Relaxed structures: In4TeSeS2

Biaxial strain was applied to In4TeSeS2 in the (0001) plane. Positive strain is tensile. The atoms and the rest of the lattice relaxed, so that the only stress is the imposed one.

In4TeSeS2 (P3m1), relaxed in PBE+D3(BJ) (Quantum ESPRESSO):
{"group": "P3m1", "cell": {"a": 4.038, "c": 16.641}, "sites": [["In", "1b", "1/3", "2/3", 0.1771], ["In", "1b", "1/3", "2/3", 0.3448], ["In", "1c", "2/3", "1/3", 0.6642], ["In", "1c", "2/3", "1/3", 0.8326], ["S", "1b", "1/3", "2/3", 0.8989], ["S", "1c", "2/3", "1/3", 0.4108], ["Se", "1b", "1/3", "2/3", 0.5875], ["Te", "1c", "2/3", "1/3", 0.084]]}

In4TeSeS2 (P3m1), +0.5% biaxial strain in the (0001) plane, relaxed in PBE+D3(BJ) (Quantum ESPRESSO):
{"group": "P3m1", "cell": {"a": 4.059, "c": 16.581}, "sites": [["In", "1b", "1/3", "2/3", 0.1769], ["In", "1b", "1/3", "2/3", 0.3453], ["In", "1c", "2/3", "1/3", 0.6638], ["In", "1c", "2/3", "1/3", 0.8329], ["S", "1b", "1/3", "2/3", 0.8987], ["S", "1c", "2/3", "1/3", 0.4108], ["Se", "1b", "1/3", "2/3", 0.5876], ["Te", "1c", "2/3", "1/3", 0.0842]]}

In4TeSeS2 (P3m1), +1% biaxial strain in the (0001) plane, relaxed in PBE+D3(BJ) (Quantum ESPRESSO):
{"group": "P3m1", "cell": {"a": 4.079, "c": 16.516}, "sites": [["In", "1b", "1/3", "2/3", 0.1766], ["In", "1b", "1/3", "2/3", 0.3459], ["In", "1c", "2/3", "1/3", 0.6633], ["In", "1c", "2/3", "1/3", 0.8332], ["S", "1b", "1/3", "2/3", 0.8984], ["S", "1c", "2/3", "1/3", 0.4107], ["Se", "1b", "1/3", "2/3", 0.5875], ["Te", "1c", "2/3", "1/3", 0.0843]]}

In4TeSeS2 (P3m1), +1.5% biaxial strain in the (0001) plane, relaxed in PBE+D3(BJ) (Quantum ESPRESSO):
{"group": "P3m1", "cell": {"a": 4.099, "c": 16.447}, "sites": [["In", "1b", "1/3", "2/3", 0.1764], ["In", "1b", "1/3", "2/3", 0.3464], ["In", "1c", "2/3", "1/3", 0.6628], ["In", "1c", "2/3", "1/3", 0.8336], ["S", "1b", "1/3", "2/3", 0.8982], ["S", "1c", "2/3", "1/3", 0.4107], ["Se", "1b", "1/3", "2/3", 0.5875], ["Te", "1c", "2/3", "1/3", 0.0844]]}

In4TeSeS2 (P3m1), +1.5% biaxial strain in the (0001) plane, other dimensions held, relaxed in PBE+D3(BJ) (Quantum ESPRESSO):
{"group": "P3m1", "cell": {"a": 4.099, "c": 16.641}, "sites": [["In", "1b", "1/3", "2/3", 0.177], ["In", "1b", "1/3", "2/3", 0.3455], ["In", "1c", "2/3", "1/3", 0.6637], ["In", "1c", "2/3", "1/3", 0.8328], ["S", "1b", "1/3", "2/3", 0.897], ["S", "1c", "2/3", "1/3", 0.4093], ["Se", "1b", "1/3", "2/3", 0.5889], ["Te", "1c", "2/3", "1/3", 0.0858]]}
